Relaxed structures from a DFT study of Rh on Ga's site in GaN (P63mc)

They can include metastable forms and reference structures, such as a clean host or a free molecule. Learned potentials proposed many of the starting structures, and made any amorphous part.

A periodic cell (Ga35N36Rh, charge -1, net moment 3 μB), relaxed in DD-RSH-CAM:
72
Lattice="9.5516 0 0 4.7758 8.2719 0 0 0 10.3689" pbc="T T T"
Rh 9.567 1.838 0.024
N 4.778 4.594 1.949
N 9.554 7.352 1.947
N 3.186 1.835 1.953
N 6.37 1.835 1.954
N 7.963 4.595 1.956
N 11.145 4.594 1.955
N 6.371 7.352 1.954
N 12.736 7.352 1.954
N 9.553 1.836 2.159
Ga 1.596 0.917 2.614
Ga 4.778 0.919 2.583
Ga 7.961 0.917 2.613
Ga 3.184 3.674 2.584
Ga 6.373 3.673 2.583
Ga 9.554 3.676 2.614
Ga 4.778 6.437 2.583
Ga 7.962 6.433 2.583
Ga 11.146 6.432 2.582
N 4.784 0.919 4.538
N 3.194 3.681 4.538
N 6.374 3.681 4.538
N 4.784 6.435 4.538
N 7.97 6.438 4.539
N 11.148 6.439 4.538
N 1.618 0.912 4.574
N 7.949 0.912 4.573
N 9.56 3.7 4.574
Ga 3.199 1.843 5.184
Ga 6.368 1.843 5.185
Ga 9.558 1.841 5.164
Ga 4.784 4.599 5.182
Ga 7.962 4.604 5.186
Ga 11.156 4.605 5.185
Ga 6.378 7.348 5.185
Ga 12.741 7.349 5.185
Ga 9.559 7.356 5.186
N 3.199 1.846 7.125
N 6.358 1.844 7.125
N 9.554 1.836 7.126
N 4.778 4.594 7.136
N 7.949 4.599 7.127
N 11.16 4.599 7.126
N 6.369 7.336 7.126
N 12.738 7.337 7.125
N 9.554 7.351 7.141
Ga 1.606 0.912 7.76
Ga 4.778 0.922 7.789
Ga 7.953 0.912 7.761
Ga 3.186 3.675 7.779
Ga 6.371 3.674 7.778
Ga 9.555 3.686 7.764
Ga 4.778 6.434 7.777
Ga 7.96 6.43 7.789
Ga 11.149 6.43 7.789
N 1.732 0.843 9.659
N 4.785 0.926 9.736
N 7.845 0.85 9.664
N 3.194 3.68 9.733
N 6.375 3.679 9.733
N 9.558 3.827 9.663
N 4.784 6.436 9.732
N 7.965 6.432 9.734
N 11.155 6.433 9.736
Ga 3.189 1.83 10.358
Ga 6.38 1.831 10.359
Ga 4.784 4.599 10.361
Ga 7.977 4.6 10.36
Ga 11.139 4.6 10.359
Ga 6.384 7.36 10.359
Ga 9.558 7.354 10.352
Ga 12.735 7.363 10.359

A periodic cell (Ga35N36Rh, charge -2, net moment 2 μB), relaxed in DD-RSH-CAM:
72
Lattice="9.5516 0 0 4.7758 8.2719 0 0 0 10.3689" pbc="T T T"
Rh 9.565 1.836 0.358
N 3.192 1.833 1.943
N 6.366 1.835 1.942
N 4.779 4.595 1.946
N 7.963 4.601 1.947
N 11.147 4.601 1.944
N 6.376 7.349 1.947
N 12.734 7.349 1.943
N 9.555 7.351 1.945
N 9.553 1.839 2.474
Ga 1.624 0.903 2.619
Ga 4.78 0.921 2.569
Ga 7.934 0.902 2.617
Ga 3.18 3.672 2.566
Ga 6.379 3.672 2.567
Ga 9.555 3.711 2.62
Ga 4.779 6.442 2.567
Ga 7.961 6.432 2.571
Ga 11.15 6.432 2.57
N 4.784 0.919 4.53
N 3.193 3.68 4.526
N 6.375 3.679 4.527
N 4.783 6.437 4.527
N 7.97 6.438 4.531
N 11.148 6.438 4.531
N 1.651 0.894 4.587
N 7.918 0.894 4.586
N 9.561 3.739 4.588
Ga 9.56 1.841 5.074
Ga 3.205 1.842 5.188
Ga 6.362 1.841 5.188
Ga 4.784 4.599 5.168
Ga 7.961 4.609 5.189
Ga 11.158 4.609 5.189
Ga 6.381 7.345 5.188
Ga 12.736 7.345 5.188
Ga 9.559 7.355 5.179
N 3.203 1.849 7.122
N 6.352 1.848 7.122
N 9.553 1.835 7.067
N 4.779 4.594 7.122
N 7.943 4.601 7.122
N 11.165 4.601 7.124
N 6.368 7.33 7.121
N 12.739 7.329 7.122
N 9.554 7.35 7.136
Ga 1.583 0.924 7.753
Ga 4.778 0.923 7.793
Ga 7.973 0.924 7.753
Ga 3.188 3.676 7.774
Ga 6.37 3.675 7.773
Ga 9.554 3.66 7.757
Ga 4.778 6.432 7.772
Ga 7.957 6.429 7.793
Ga 11.151 6.429 7.794
N 1.71 0.856 9.626
N 7.864 0.862 9.627
N 9.558 3.802 9.63
N 4.784 0.93 9.738
N 3.198 3.682 9.724
N 6.37 3.682 9.723
N 4.783 6.43 9.723
N 7.961 6.431 9.736
N 11.159 6.431 9.738
Ga 3.154 1.825 10.336
Ga 6.411 1.825 10.335
Ga 7.997 4.575 10.337
Ga 11.119 4.573 10.337
Ga 6.37 7.392 10.337
Ga 9.558 7.354 10.344
Ga 12.748 7.394 10.335
Ga 4.783 4.598 10.354

A periodic cell (Ga35N36Rh, charge -4), relaxed in DD-RSH-CAM:
72
Lattice="9.5516 0 0 4.7758 8.2719 0 0 0 10.3689" pbc="T T T"
Ga 2.985 1.848 0.039
Ga 6.249 7.503 0.041
Rh 10.076 1.527 0.308
N 6.372 1.827 1.961
N 4.78 4.584 1.954
N 7.963 4.581 1.961
N 11.151 4.593 1.976
N 9.563 7.335 1.969
N 12.73 7.332 1.972
N 3.288 1.846 2.052
N 6.4 7.245 2.053
N 9.461 1.877 2.338
Ga 1.572 0.922 2.394
Ga 4.811 0.901 2.603
Ga 7.938 0.902 2.603
Ga 3.191 3.664 2.587
Ga 6.38 3.659 2.579
Ga 9.547 3.686 2.602
Ga 4.778 6.419 2.586
Ga 7.984 6.397 2.601
Ga 11.149 6.419 2.587
N 1.62 0.9 4.526
N 3.186 3.699 4.544
N 4.752 6.415 4.542
N 4.804 0.889 4.563
N 7.91 0.883 4.587
N 6.37 3.668 4.552
N 9.554 3.729 4.587
N 7.993 6.415 4.56
N 11.137 6.431 4.56
Ga 3.196 1.833 5.11
Ga 9.549 1.833 5.057
Ga 6.373 7.338 5.107
Ga 6.36 1.826 5.223
Ga 4.777 4.59 5.196
Ga 7.96 4.597 5.223
Ga 11.145 4.601 5.21
Ga 9.554 7.344 5.232
Ga 12.724 7.339 5.21
N 9.506 1.849 7.034
N 3.211 1.871 7.035
N 6.342 7.287 7.03
N 4.769 4.586 7.139
N 11.142 4.601 7.145
N 12.717 7.33 7.144
N 6.334 1.839 7.156
N 7.93 4.6 7.155
N 9.528 7.352 7.186
Ga 1.572 0.913 7.568
Ga 4.72 0.937 7.848
Ga 7.961 0.924 7.809
Ga 3.171 3.66 7.78
Ga 6.359 3.668 7.803
Ga 9.537 3.651 7.812
Ga 4.772 6.433 7.778
Ga 11.13 6.427 7.848
Ga 7.906 6.451 7.847
N 1.903 0.721 9.326
N 7.842 0.87 9.672
N 3.192 3.696 9.718
N 6.358 3.674 9.747
N 9.53 3.811 9.67
N 4.753 6.405 9.715
N 4.74 0.954 9.789
N 7.906 6.438 9.784
N 11.142 6.428 9.783
Ga 6.38 1.813 10.356
Ga 11.102 4.534 10.364
Ga 4.769 4.592 10.358
Ga 7.981 4.589 10.356
Ga 9.516 7.364 10.356
Ga 12.76 7.412 10.362

A periodic cell (Ga35N36Rh, charge -3, net moment 1 μB), relaxed in DD-RSH-CAM:
72
Lattice="9.5516 0 0 4.7758 8.2719 0 0 0 10.3689" pbc="T T T"
Ga 6.306 7.449 0.008
Rh 9.596 1.54 0.515
N 3.203 1.828 1.932
N 6.361 1.829 1.93
N 4.78 4.58 1.945
N 7.959 4.604 1.948
N 11.153 4.604 1.947
N 6.394 7.299 1.986
N 9.556 7.345 1.951
N 12.722 7.307 1.97
Ga 1.592 0.895 2.538
Ga 7.963 0.895 2.543
N 9.547 1.908 2.549
Ga 4.782 0.915 2.562
Ga 3.176 3.662 2.56
Ga 6.386 3.663 2.562
Ga 9.556 3.747 2.615
Ga 4.78 6.427 2.573
Ga 7.97 6.421 2.586
Ga 11.145 6.423 2.583
N 4.785 0.913 4.526
N 3.191 3.68 4.524
N 6.378 3.677 4.526
N 4.782 6.428 4.533
N 7.977 6.437 4.546
N 11.143 6.439 4.544
N 1.654 0.889 4.554
N 7.914 0.886 4.556
N 9.561 3.767 4.596
Ga 9.559 1.848 5.006
Ga 3.199 1.835 5.168
Ga 6.369 1.833 5.171
Ga 4.784 4.592 5.168
Ga 7.961 4.613 5.205
Ga 11.158 4.614 5.204
Ga 12.735 7.349 5.178
Ga 6.381 7.35 5.173
Ga 9.559 7.354 5.196
N 9.551 1.854 7.031
N 3.207 1.855 7.104
N 6.35 1.852 7.108
N 4.779 4.59 7.119
N 7.938 4.609 7.133
N 11.168 4.607 7.134
N 6.364 7.332 7.106
N 12.741 7.331 7.111
N 9.553 7.352 7.152
Ga 1.573 0.934 7.72
Ga 7.982 0.932 7.729
Ga 4.777 0.929 7.793
Ga 3.186 3.676 7.775
Ga 6.371 3.675 7.776
Ga 9.552 3.664 7.786
Ga 4.779 6.433 7.768
Ga 7.945 6.439 7.819
Ga 11.159 6.436 7.818
N 1.722 0.866 9.576
N 7.862 0.87 9.59
N 9.552 3.863 9.642
N 4.784 0.941 9.737
N 3.196 3.687 9.723
N 6.37 3.686 9.724
N 4.78 6.415 9.709
N 7.929 6.465 9.757
N 11.181 6.457 9.757
Ga 3.139 1.83 10.326
Ga 6.427 1.828 10.325
Ga 7.996 4.596 10.339
Ga 11.114 4.588 10.339
Ga 9.554 7.356 10.343
Ga 4.782 4.597 10.352
Ga 12.798 7.438 10.365

A periodic cell (Ga35N36Rh, charge +1, atomic moments summing to 0.9 μB), relaxed in r2SCAN:
72
Lattice="9.5516 0 0 4.7758 8.2719 0 0 0 10.3689" pbc="T T T"
Ga 3.197 1.854 0.015
Ga 6.356 1.862 0.014
Ga 4.769 4.585 -0.001
Ga 7.923 4.647 0.017
Ga 11.164 4.632 0.016
Ga 6.365 7.308 0.017
Ga 12.752 7.318 0.017
Ga 9.549 7.359 0.003
N 9.554 1.86 1.911
N 4.768 4.592 1.949
N 3.18 1.841 1.953
N 6.366 1.844 1.952
N 7.944 4.611 1.957
N 11.144 4.608 1.956
N 6.36 7.348 1.957
N 9.548 7.358 1.951
N 12.738 7.354 1.956
Ga 1.604 0.907 2.582
Ga 4.774 0.92 2.595
Ga 7.944 0.914 2.585
Ga 3.179 3.68 2.599
Ga 6.359 3.684 2.598
Ga 9.543 3.717 2.584
Ga 4.772 6.426 2.6
Ga 7.959 6.445 2.603
Ga 11.138 6.445 2.599
N 1.585 0.929 4.534
N 4.778 0.926 4.544
N 7.97 0.931 4.537
N 3.184 3.682 4.546
N 6.368 3.683 4.545
N 9.551 3.683 4.534
N 4.778 6.435 4.544
N 7.963 6.445 4.547
N 11.146 6.444 4.545
Ga 3.186 1.846 5.176
Ga 6.368 1.848 5.177
Ga 9.555 1.853 5.184
Ga 4.775 4.598 5.186
Ga 7.956 4.606 5.178
Ga 11.148 4.605 5.177
Ga 6.366 7.355 5.175
Ga 9.554 7.361 5.187
Ga 12.741 7.355 5.173
N 3.175 1.837 7.135
N 6.363 1.84 7.136
N 4.766 4.591 7.138
N 7.944 4.605 7.13
N 11.139 4.603 7.131
N 6.357 7.35 7.127
N 9.546 7.356 7.138
N 12.734 7.352 7.127
N 9.547 1.853 7.163
Ga 1.594 0.908 7.742
Ga 7.948 0.911 7.732
Ga 4.77 0.921 7.764
Ga 3.173 3.677 7.769
Ga 6.361 3.681 7.77
Ga 9.541 3.715 7.756
Ga 4.77 6.428 7.768
Ga 7.952 6.441 7.77
Ga 11.138 6.441 7.765
N 1.616 0.858 9.725
N 4.78 0.928 9.725
N 7.952 0.881 9.721
N 3.17 3.675 9.726
N 6.373 3.681 9.726
N 9.53 3.815 9.721
N 4.778 6.42 9.724
N 7.96 6.457 9.719
N 11.15 6.457 9.723
Rh 9.557 1.871 10.288
